Relaxed structures: CrRh2Se4

One point defect at a time was put into CrRh2Se4: Se vacancy (4-fold site); Rh vacancy. The perfect cell has 28 atoms. Its lattice was held, and the atoms relaxed.

CrRh2Se4 (P-1), spin-polarized, relaxed in r2SCAN:
{"group": "P-1", "cell": {"a": 3.67, "b": 6.508, "c": 6.697, "alpha": 117.72, "beta": 105.9, "gamma": 90.0}, "sites": [["Cr", "1a", 0, 0, 0], ["Rh", "2i", 0.2581, 0.2731, 0.5166], ["Se", "2i", 0.1313, 0.4609, 0.2624], ["Se", "2i", 0.3679, 0.031, 0.7361]]}

CrRh2Se4 (P-1), spin-polarized, relaxed in PBEsol:
{"group": "P-1", "cell": {"a": 3.662, "b": 6.389, "c": 6.471, "alpha": 119.04, "beta": 90.0, "gamma": 106.65}, "sites": [["Cr", "1a", 0, 0, 0], ["Rh", "2i", 0.261, 0.521, 0.2778], ["Se", "2i", 0.1212, 0.2431, 0.4509], ["Se", "2i", 0.3709, 0.7415, 0.0346]]}

A neutral Se vacancy (4-fold site) in CrRh2Se4 (P-1), 28-atom cell, spin-polarized, relaxed in r2SCAN:
27
Lattice="-6.44 -1.8351 -0.0772 0 -7.3405 0 0.0078 -1.8351 11.3931" pbc="T T T"
Se -1.766 -5.528 0.19
Se -1.794 -1.814 0.19
Rh -3.957 -5.508 1.523
Rh -4.077 -1.836 1.593
Se -6.206 -5.501 2.561
Se -3.445 -7.368 3.023
Se -3.444 -3.645 3.025
Rh -5.597 -7.362 4.111
Rh -5.598 -3.644 4.109
Se -1.41 -5.525 5.467
Se -1.407 -1.814 5.465
Cr -3.232 -7.336 5.683
Se -5.053 -5.506 5.741
Cr -3.21 -3.674 5.659
Se -5.044 -9.176 5.766
Rh -0.773 -7.341 7.223
Rh -0.77 -3.67 7.192
Se -3.003 -7.332 8.306
Se -2.996 -3.678 8.295
Se -0.221 -1.842 8.734
Se -0.212 -5.499 8.753
Rh -2.444 -9.182 9.826
Rh -2.439 -5.498 9.833
Se -4.631 -9.185 11.196
Se -4.628 -5.497 11.193
Cr -6.41 -7.336 11.305
Cr -6.391 -3.678 11.285

A neutral Se vacancy (4-fold site) in CrRh2Se4 (P-1), 28-atom cell, spin-polarized, relaxed in PBEsol:
27
Lattice="-6.1209 -1.8311 0.0863 0 -7.3242 0 -0.2791 -1.8311 11.1636" pbc="T T T"
Cr -6.119 -5.481 0.102
Se -1.658 -5.529 0.273
Se -1.694 -1.795 0.273
Rh -3.81 -5.501 1.591
Rh -3.936 -1.828 1.658
Se -6.054 -5.489 2.631
Se -3.283 -7.352 3.092
Se -3.292 -3.638 3.084
Rh -5.448 -7.361 4.142
Rh -5.452 -3.625 4.145
Se -1.489 -5.511 5.353
Se -1.486 -1.815 5.372
Cr -3.186 -3.67 5.611
Cr -3.216 -7.32 5.65
Se -4.921 -9.154 5.787
Se -4.882 -5.493 5.806
Rh -0.918 -7.318 7.113
Rh -0.897 -3.667 7.081
Se -3.137 -3.674 8.144
Se -3.151 -7.31 8.169
Se -0.341 -5.486 8.635
Se -0.347 -1.837 8.603
Rh -2.584 -9.161 9.672
Rh -2.571 -5.485 9.686
Se -4.706 -9.17 11.065
Se -4.696 -5.476 11.07
Cr -6.375 -3.676 11.178

A neutral Rh vacancy in CrRh2Se4 (P-1), 28-atom cell, spin-polarized, relaxed in r2SCAN:
27
Lattice="-6.44 -1.8351 -0.0772 0 -7.3405 0 0.0078 -1.8351 11.3931" pbc="T T T"
Cr -6.249 -5.537 0.069
Se -1.706 -5.484 0.176
Se -1.725 -1.852 0.186
Rh -3.916 -1.839 1.576
Se -6.179 -9.177 2.503
Se -0.115 -3.669 2.652
Se -3.468 -7.291 3.096
Se -3.473 -3.738 3.083
Rh -5.732 -7.289 3.992
Rh -5.718 -3.726 3.99
Se -1.473 -5.507 5.466
Se -1.443 -1.834 5.507
Cr -3.243 -7.387 5.588
Cr -3.244 -3.627 5.578
Se -5.048 -9.168 5.765
Se -5.032 -5.516 5.794
Rh -0.779 -7.314 7.233
Rh -0.777 -3.695 7.241
Se -2.983 -7.331 8.326
Se -2.989 -3.678 8.32
Se -0.205 -1.828 8.714
Se -0.196 -5.509 8.792
Rh -2.409 -9.173 9.844
Rh -2.416 -5.507 9.879
Se -4.582 -9.249 11.189
Se -4.624 -5.426 11.178
Cr -6.349 -3.627 11.152

A neutral Rh vacancy in CrRh2Se4 (P-1), 28-atom cell, spin-polarized, relaxed in PBEsol:
27
Lattice="-6.1209 -1.8311 0.0863 0 -7.3242 0 -0.2791 -1.8311 11.1636" pbc="T T T"
Cr -5.984 -5.524 0.191
Se -1.654 -5.486 0.259
Se -1.647 -1.832 0.253
Rh -3.786 -1.84 1.637
Se -0.186 -3.66 2.528
Se -6.035 -9.155 2.601
Se -3.28 -7.266 3.132
Se -3.282 -3.747 3.113
Rh -5.523 -7.26 4.065
Rh -5.513 -3.725 4.062
Se -1.534 -5.485 5.374
Se -1.515 -1.843 5.396
Cr -3.217 -7.373 5.566
Cr -3.22 -3.621 5.552
Se -4.924 -9.152 5.796
Se -4.892 -5.502 5.849
Rh -0.923 -7.298 7.106
Rh -0.916 -3.687 7.124
Se -3.122 -7.311 8.185
Se -3.131 -3.67 8.183
Se -0.355 -1.821 8.586
Se -0.323 -5.501 8.662
Rh -2.563 -9.149 9.698
Rh -2.559 -5.495 9.728
Cr -6.325 -10.939 11.132
Se -4.665 -9.196 11.069
Se -4.706 -5.44 11.051
